Relaxed structures: LaYO3

In LaYO3, every La atom was replaced by Al, Sc or Lu. Each began in the structure of LaYO3, and the atoms and the lattice relaxed within its symmetry.

AlYO3 (P3m1), relaxed in PBE (VASP):
{"group": "P3m1", "cell": {"a": 3.326, "c": 6.591}, "sites": [["Al", "1b", "1/3", "2/3", 0.6624], ["O", "1a", 0, 0, 0.7064], ["O", "1b", "1/3", "2/3", 0.3947], ["O", "1c", "2/3", "1/3", 0.0428], ["Y", "1a", 0, 0, 0.1937]]}
